Ta3Cu2 (I4/mmm)

Ta3Cu2 was modelled from V3Cu2 (I4/mmm) by replacing V by Ta.

Method
We optimised the atoms and lattice with plane-wave r2SCAN in our DFT code, keeping the symmetry. For comparison we relaxed it with PBEsol (our DFT code).

Computing times, on virtual CPUs of a shared AMD EPYC server
Method | k-points | One run
r2SCAN (our DFT code) | 12×12×12 | 76 s on 1 CPU
PBEsol (our DFT code) | 12×12×12 | 44 s on 1 CPU
LAK (VASP) | 12×12×12 | not given
HSE06 (our DFT code) | 10×10×10 | 54 s on 8 CPUs
HSEsol (our DFT code) | 10×10×10 | 46 s on 8 CPUs
One run is the wall time to compute the 5-atom cell from scratch, at fixed geometry with those k-points, plus any analysis of its bands, orbitals and charges, which differs between methods.

The plasma energy is the unscreened one, from the bands' slopes on the Fermi surface, which was sampled on a fine grid of its own, and not on the k-mesh. It is not the plasmon's energy, which is shifted by transitions between bands. Among metals that have been measured, Drude fits to optical data mostly come within 10% of such values for simple and noble metals. They are up to about 40% lower for transition metals and their compounds, and lower still for strongly correlated ones. The mean over directions is a root mean square, and can be far from the value in any one direction: here the values in the basal plane and along c differ by a factor of up to 2.1. Spin-orbit coupling can matter with Ta: in tests on metals with 5d elements, it lowered the plasma energy by 5% typically and 17% at most. The resistivity is only the part that phonons cause in a perfect, ordered crystal, by the Boltzmann equation with harmonic phonons and no thermal expansion. In tests, half of 74 compounds measured 1.1 to 2 times r2SCAN's value, or 1.2 to 2.1 times PBEsol's, in part from their defects. A quarter measured more, carbides often several times as much, and a few about a third less than was computed. Spin-orbit coupling is left out, and can matter with Ta: in tests with Ta, W, Re, Ir and Pt, leaving it out put the resistivity 4 to 36% low. The mean over directions is the inverse of the mean conductivity, and is near a polycrystal's value.

Structure
The crystal is tetragonal (I4/mmm). Its primitive cell in extended XYZ format, in Å:
5
Lattice="0 -3.2591 0 -3.2591 0 0 1.6295 -1.6295 -7.327" pbc="T T T"
Ta 0 0 0
Ta -1.63 -1.63 -1.608
Ta 0 -3.259 -5.719
Cu -1.63 -1.63 -4.281
Cu 0 -3.259 -3.046

Stability
At 0 K, r2SCAN finds no imaginary vibration in a supercell of 320 atoms. In r2SCAN it is unstable against its elements.

Properties
Property | r2SCAN | PBEsol
Formation energy (eV/atom) | 0.037 | 0.035
Volume per atom (Å³) | 15.57 | 15.31
Resistivity from phonons at 300 K (mean over directions), in μΩ cm | 23.7 | 21.1
Drude plasma energy (mean over directions), in eV | 4.57 | 4.79

It has no band gap in r2SCAN, and the states at the Fermi level are mainly Ta d. It has none in HSE06 or HSEsol either.